Relaxed structures: Ta4AlC3

The amount of Na in Ta4AlC3 was varied, by putting it in place of one Ta atom (3-fold site) in cells of 64 and 16 atoms. In each cell the atoms and the lattice relaxed.

Ta4AlC3 (P63/mmc), relaxed in WC (Quantum ESPRESSO):
{"group": "P6_3/mmc", "cell": {"a": 3.118, "c": 24.072}, "sites": [["Al", "2c", "1/3", "2/3", 0.25], ["C", "2a", 0, 0, 0], ["C", "4f", "1/3", "2/3", 0.6082], ["Ta", "4e", 0, 0, 0.1577], ["Ta", "4f", "1/3", "2/3", 0.0552]]}

Ta4AlC3 (P63/mmc), relaxed in rSCAN (VASP):
{"group": "P6_3/mmc", "cell": {"a": 3.126, "c": 24.12}, "sites": [["Al", "2c", "1/3", "2/3", 0.25], ["C", "2a", 0, 0, 0], ["C", "4f", "1/3", "2/3", 0.6081], ["Ta", "4e", 0, 0, 0.1578], ["Ta", "4f", "1/3", "2/3", 0.0553]]}

Na substituting for Ta (3-fold site) in Ta4AlC3 (P63/mmc), 3.12% Na, relaxed in r2SCAN (our DFT code):
{"group": "P3m1", "cell": {"a": 6.253, "c": 24.254}, "sites": [["Al", "1b", "1/3", "2/3", 0.7499], ["Al", "1c", "2/3", "1/3", 0.2486], ["Al", "3d", 0.1715, 0.343, 0.2516], ["Al", "3d", 0.3324, 0.1662, 0.7498], ["C", "1a", 0, 0, 0.5008], ["C", "1a", 0, 0, 0.9989], ["C", "1b", "1/3", "2/3", 0.1077], ["C", "1b", "1/3", "2/3", 0.3932], ["C", "1c", "2/3", "1/3", 0.6082], ["C", "1c", "2/3", "1/3", 0.8919], ["C", "3d", 0.002, 0.501, 0.9986], ["C", "3d", 0.1667, 0.3333, 0.6082], ["C", "3d", 0.1672, 0.3344, 0.8915], ["C", "3d", 0.333, 0.1665, 0.393], ["C", "3d", 0.3416, 0.1708, 0.1061], ["C", "3d", 0.5, 0.0001, 0.5008], ["Na", "1a", 0, 0, 0.1653], ["Ta", "1a", 0, 0, 0.3431], ["Ta", "1a", 0, 0, 0.6576], ["Ta", "1a", 0, 0, 0.8418], ["Ta", "1b", "1/3", "2/3", 0.5556], ["Ta", "1b", "1/3", "2/3", 0.9466], ["Ta", "1c", "2/3", "1/3", 0.0499], ["Ta", "1c", "2/3", "1/3", 0.4458], ["Ta", "3d", 0.0001, 0.5001, 0.6576], ["Ta", "3d", 0.0006, 0.5003, 0.8416], ["Ta", "3d", 0.1649, 0.3299, 0.0553], ["Ta", "3d", 0.1665, 0.333, 0.4455], ["Ta", "3d", 0.3332, 0.1666, 0.5558], ["Ta", "3d", 0.3332, 0.1666, 0.9441], ["Ta", "3d", 0.5004, 0.0007, 0.3441], ["Ta", "3d", 0.5033, 0.0065, 0.1549]]}

Na substituting for Ta (3-fold site) in Ta4AlC3 (P63/mmc), 3.12% Na, relaxed in PBEsol (our DFT code):
{"group": "P3m1", "cell": {"a": 6.224, "c": 24.154}, "sites": [["Al", "1b", "1/3", "2/3", 0.7498], ["Al", "1c", "2/3", "1/3", 0.2486], ["Al", "3d", 0.171, 0.342, 0.2515], ["Al", "3d", 0.3325, 0.1663, 0.7498], ["C", "1a", 0, 0, 0.5008], ["C", "1a", 0, 0, 0.9989], ["C", "1b", "1/3", "2/3", 0.1076], ["C", "1b", "1/3", "2/3", 0.3931], ["C", "1c", "2/3", "1/3", 0.6083], ["C", "1c", "2/3", "1/3", 0.8917], ["C", "3d", 0.0019, 0.501, 0.9986], ["C", "3d", 0.1667, 0.3334, 0.6083], ["C", "3d", 0.1671, 0.3343, 0.8914], ["C", "3d", 0.333, 0.1665, 0.3929], ["C", "3d", 0.3407, 0.1704, 0.1062], ["C", "3d", 0.5, 0.0001, 0.5008], ["Na", "1a", 0, 0, 0.1654], ["Ta", "1a", 0, 0, 0.3434], ["Ta", "1a", 0, 0, 0.6575], ["Ta", "1a", 0, 0, 0.842], ["Ta", "1b", "1/3", "2/3", 0.5555], ["Ta", "1b", "1/3", "2/3", 0.9462], ["Ta", "1c", "2/3", "1/3", 0.0502], ["Ta", "1c", "2/3", "1/3", 0.4459], ["Ta", "3d", 0.0001, 0.5001, 0.6575], ["Ta", "3d", 0.0005, 0.5002, 0.8418], ["Ta", "3d", 0.1652, 0.3305, 0.055], ["Ta", "3d", 0.1665, 0.333, 0.4456], ["Ta", "3d", 0.3332, 0.1666, 0.5557], ["Ta", "3d", 0.3333, 0.1667, 0.9442], ["Ta", "3d", 0.5004, 0.0007, 0.3442], ["Ta", "3d", 0.5031, 0.0062, 0.1547]]}

Na substituting for Ta (3-fold site) in Ta4AlC3 (P63/mmc), 3.12% Na, relaxed in HISS (our DFT code):
{"group": "P3m1", "cell": {"a": 6.218, "c": 24.157}, "sites": [["Al", "1b", "1/3", "2/3", 0.7499], ["Al", "1c", "2/3", "1/3", 0.2486], ["Al", "3d", 0.1704, 0.3407, 0.2515], ["Al", "3d", 0.3321, 0.1661, 0.7498], ["C", "1a", 0, 0, 0.5007], ["C", "1a", 0, 0, 0.9989], ["C", "1b", "1/3", "2/3", 0.1073], ["C", "1b", "1/3", "2/3", 0.3935], ["C", "1c", "2/3", "1/3", 0.6078], ["C", "1c", "2/3", "1/3", 0.8923], ["C", "3d", 0.0021, 0.501, 0.9987], ["C", "3d", 0.1666, 0.3333, 0.6077], ["C", "3d", 0.1673, 0.3346, 0.8919], ["C", "3d", 0.3332, 0.1666, 0.3934], ["C", "3d", 0.3418, 0.1709, 0.1058], ["C", "3d", 0.5, 0.0001, 0.5008], ["Na", "1a", 0, 0, 0.165], ["Ta", "1a", 0, 0, 0.3435], ["Ta", "1a", 0, 0, 0.6572], ["Ta", "1a", 0, 0, 0.8424], ["Ta", "1b", "1/3", "2/3", 0.5554], ["Ta", "1b", "1/3", "2/3", 0.9468], ["Ta", "1c", "2/3", "1/3", 0.0496], ["Ta", "1c", "2/3", "1/3", 0.446], ["Ta", "3d", 0.0002, 0.5001, 0.6571], ["Ta", "3d", 0.0007, 0.5003, 0.842], ["Ta", "3d", 0.165, 0.3301, 0.0552], ["Ta", "3d", 0.1665, 0.333, 0.4456], ["Ta", "3d", 0.3332, 0.1666, 0.5556], ["Ta", "3d", 0.3332, 0.1666, 0.9442], ["Ta", "3d", 0.5003, 0.0006, 0.3444], ["Ta", "3d", 0.5034, 0.0068, 0.1545]]}

Na substituting for Ta (3-fold site) in Ta4AlC3 (P63/mmc), 3.12% Na, relaxed in HSE06 (our DFT code):
{"group": "P3m1", "cell": {"a": 6.238, "c": 24.21}, "sites": [["Al", "1b", "1/3", "2/3", 0.7498], ["Al", "1c", "2/3", "1/3", 0.2486], ["Al", "3d", 0.1706, 0.3412, 0.2516], ["Al", "3d", 0.3324, 0.1662, 0.7498], ["C", "1a", 0, 0, 0.5008], ["C", "1a", 0, 0, 0.9989], ["C", "1b", "1/3", "2/3", 0.1075], ["C", "1b", "1/3", "2/3", 0.3933], ["C", "1c", "2/3", "1/3", 0.6081], ["C", "1c", "2/3", "1/3", 0.8921], ["C", "3d", 0.002, 0.501, 0.9986], ["C", "3d", 0.1667, 0.3333, 0.608], ["C", "3d", 0.1672, 0.3345, 0.8917], ["C", "3d", 0.3331, 0.1665, 0.3932], ["C", "3d", 0.3414, 0.1707, 0.106], ["C", "3d", 0.5, 0.0001, 0.5008], ["Na", "1a", 0, 0, 0.1653], ["Ta", "1a", 0, 0, 0.3435], ["Ta", "1a", 0, 0, 0.6573], ["Ta", "1a", 0, 0, 0.8422], ["Ta", "1b", "1/3", "2/3", 0.5556], ["Ta", "1b", "1/3", "2/3", 0.9466], ["Ta", "1c", "2/3", "1/3", 0.0498], ["Ta", "1c", "2/3", "1/3", 0.4458], ["Ta", "3d", 0.0002, 0.5001, 0.6573], ["Ta", "3d", 0.0006, 0.5003, 0.8418], ["Ta", "3d", 0.1651, 0.3302, 0.0552], ["Ta", "3d", 0.1665, 0.333, 0.4455], ["Ta", "3d", 0.3332, 0.1666, 0.5558], ["Ta", "3d", 0.3333, 0.1666, 0.9441], ["Ta", "3d", 0.5004, 0.0008, 0.3443], ["Ta", "3d", 0.5034, 0.0067, 0.1546]]}

Na substituting for Ta (3-fold site) in Ta4AlC3 (P63/mmc), 12.5% Na, relaxed in r2SCAN (our DFT code):
16
Lattice="3.1349 0 0 -1.5675 2.7149 0 0 0 25.1419" pbc="T T T"
Ta 0 1.81 1.118
C 1.567 0.905 2.132
Na 0 0 3.893
Al 0 1.81 6.711
Ta 0 0 8.984
C 1.567 0.905 10.17
Ta 0 1.81 11.449
C 0 0 12.788
Ta 1.567 0.905 14.113
C 0 1.81 15.387
Ta 0 0 16.583
Al 1.567 0.905 18.813
Ta 0 0 21.023
C 0 1.81 22.227
Ta 1.567 0.905 23.525
C 0 0 24.791

Na substituting for Ta (3-fold site) in Ta4AlC3 (P63/mmc), 12.5% Na, relaxed in PBEsol (our DFT code):
16
Lattice="3.1203 0 0 -1.5601 2.7023 0 0 0 25.0331" pbc="T T T"
Ta 0 1.802 1.097
C 1.56 0.901 2.13
Na 0 0 3.87
Al 0 1.802 6.687
Ta 0 0 8.948
C 1.56 0.901 10.125
Ta 0 1.802 11.401
C 0 0 12.73
Ta 1.56 0.901 14.05
C 0 1.802 15.321
Ta 0 0 16.506
Al 1.56 0.901 18.732
Ta 0 0 20.938
C 0 1.802 22.132
Ta 1.56 0.901 23.425
C 0 0 24.693

Na substituting for Ta (3-fold site) in Ta4AlC3 (P63/mmc), 12.5% Na, relaxed in WC (Quantum ESPRESSO):
16
Lattice="3.1275 0 0 -1.5638 2.7085 0 0 0 25.0587" pbc="T T T"
Ta 0 1.806 1.098
C 1.564 0.903 2.131
Na 0 0 3.883
Al 0 1.806 6.695
Ta 0 0 8.955
C 1.564 0.903 10.134
Ta 0 1.806 11.413
C 0 0 12.745
Ta 1.564 0.903 14.067
C 0 1.806 15.34
Ta 0 0 16.529
Al 1.564 0.903 18.749
Ta 0 0 20.951
C 0 1.806 22.149
Ta 1.564 0.903 23.445
C 0 0 24.715

Na substituting for Ta (3-fold site) in Ta4AlC3 (P63/mmc), 12.5% Na, relaxed in rSCAN (VASP):
16
Lattice="3.1357 0 0 -1.5679 2.7156 0 0 0 25.1187" pbc="T T T"
Ta 0 1.81 1.115
C 1.568 0.905 2.135
Na 0 0 3.882
Al 0 1.81 6.705
Ta 0 0 8.974
C 1.568 0.905 10.158
Ta 0 1.81 11.439
C 0 0 12.777
Ta 1.568 0.905 14.102
C 0 1.81 15.377
Ta 0 0 16.57
Al 1.568 0.905 18.797
Ta 0 0 21.002
C 0 1.81 22.204
Ta 1.568 0.905 23.502
C 0 0 24.769

Na substituting for Ta (3-fold site) in Ta4AlC3 (P63/mmc), 12.5% Na, relaxed in HISS (our DFT code):
16
Lattice="3.1166 0 0 -1.5583 2.699 0 0 0 25.1253" pbc="T T T"
Ta 0 1.799 1.103
C 1.558 0.9 2.1
Na 0 0 3.875
Al 0 1.799 6.717
Ta 0 0 9.008
C 1.558 0.9 10.186
Ta 0 1.799 11.458
C 0 0 12.793
Ta 1.558 0.9 14.108
C 0 1.799 15.372
Ta 0 0 16.566
Al 1.558 0.9 18.801
Ta 0 0 21.011
C 0 1.799 22.214
Ta 1.558 0.9 23.5
C 0 0 24.754

Na substituting for Ta (3-fold site) in Ta4AlC3 (P63/mmc), 12.5% Na, relaxed in HSE06 (our DFT code):
16
Lattice="3.1269 0 0 -1.5635 2.708 0 0 0 25.146" pbc="T T T"
Ta 0 1.805 1.106
C 1.563 0.903 2.117
Na 0 0 3.886
Al 0 1.805 6.715
Ta 0 0 9.005
C 1.563 0.903 10.182
Ta 0 1.805 11.46
C 0 0 12.798
Ta 1.563 0.903 14.117
C 0 1.805 15.388
Ta 0 0 16.581
Al 1.563 0.903 18.818
Ta 0 0 21.03
C 0 1.805 22.231
Ta 1.563 0.903 23.524
C 0 0 24.784
